Relaxed structures: InAlO3

Films of InAlO3 with (010) faces were cut to different thicknesses. Each has the bulk's composition, and bare surfaces. Indices refer to the conventional cell of the ordered crystal (Cc). The in-plane lattice was held at the bulk's, and all atoms relaxed.

The (010) surface of InAlO3 (Cc), 6.1 Å film, relaxed in PBE (Quantum ESPRESSO):
20
Lattice="9.441 -0.0034 0 -1.1253 5.3275 0 0 0 18.0449" pbc="T T F"
O 9.373 0.002 6.361
O 1.488 4.32 6.653
O 6.442 1.978 6.816
In 7.175 3.79 6.916
Al 1.522 0.257 6.992
O 1.871 1.538 8.112
In 2.563 3.63 8.211
Al 6.182 1.013 8.277
O 6.1 4.832 8.431
O 4.647 0.226 8.624
O 4.085 2.889 9.421
O 6.663 2.168 9.614
In 3.126 0.967 9.834
Al 5.619 3.677 9.768
O 1.308 4.201 9.933
In 7.737 1.127 11.129
Al 0.959 2.921 11.053
O 5.879 4.641 11.228
O 2.051 1.656 11.392
O 8.81 2.666 11.684

The (010) surface of InAlO3 (Cc), 9.2 Å film, relaxed in PBE (Quantum ESPRESSO):
30
Lattice="9.441 -0.0034 0 -1.1253 5.3275 0 0 0 21.1125" pbc="T T F"
O 1.562 4.427 6.504
O 8.22 5.272 6.472
Al 1.536 0.286 6.916
O 6.64 1.847 7.004
In 7.27 3.689 7.102
O 1.891 1.642 7.949
In 2.552 3.707 8.118
Al 6.263 0.86 8.419
O 4.633 0.239 8.591
O 6.116 4.652 8.623
O 3.974 2.916 9.501
In 3.017 1.049 9.693
O 1.135 4.368 9.683
O 6.589 1.945 9.832
Al 5.596 3.473 9.918
Al 0.876 3.475 11.194
O 1.869 1.947 11.28
In 7.738 1.047 11.42
O 5.855 4.366 11.429
O 8.694 2.915 11.611
O 9.353 0.237 12.522
O 1.395 4.654 12.489
Al 1.543 0.862 12.693
In 7.273 3.706 12.994
O 6.612 1.64 13.163
In 2.549 3.691 14.011
O 1.92 1.848 14.108
Al 6.257 0.284 14.196
O 6.283 4.425 14.608
O 3.499 5.274 14.641

The (010) surface of InAlO3 (Cc), 12.3 Å film, relaxed in PBE (Quantum ESPRESSO):
40
Lattice="9.441 -0.0034 0 -1.1253 5.3275 0 0 0 24.18" pbc="T T F"
O 8.21 5.302 6.436
O 1.461 4.333 6.634
O 6.579 1.843 6.855
Al 1.502 0.27 6.997
In 7.258 3.671 6.953
O 1.871 1.583 8.079
In 2.543 3.674 8.208
Al 6.258 0.861 8.294
O 6.078 4.633 8.445
O 4.637 0.236 8.565
O 4.002 2.891 9.534
O 6.664 1.979 9.668
In 3.081 1.018 9.788
Al 5.643 3.485 9.784
O 1.294 4.33 9.884
O 5.954 4.44 11.24
In 7.759 1.114 11.325
Al 0.989 3.391 11.355
O 1.949 1.843 11.451
O 8.74 2.932 11.576
O 9.303 0.268 12.604
O 1.386 4.507 12.729
Al 1.552 0.727 12.825
O 6.517 1.776 12.94
In 7.197 3.777 12.855
O 1.857 1.666 14.296
Al 6.206 0.821 14.396
In 2.518 3.682 14.392
O 6.101 4.643 14.512
O 4.565 0.227 14.646
O 4.075 2.9 15.615
O 6.641 1.969 15.735
Al 5.695 3.524 15.886
In 3.106 1.01 15.971
O 1.309 4.247 16.101
In 7.82 1.008 17.227
Al 0.939 2.933 17.183
O 6.016 4.507 17.325
O 2.024 1.669 17.546
O 8.773 2.639 17.744
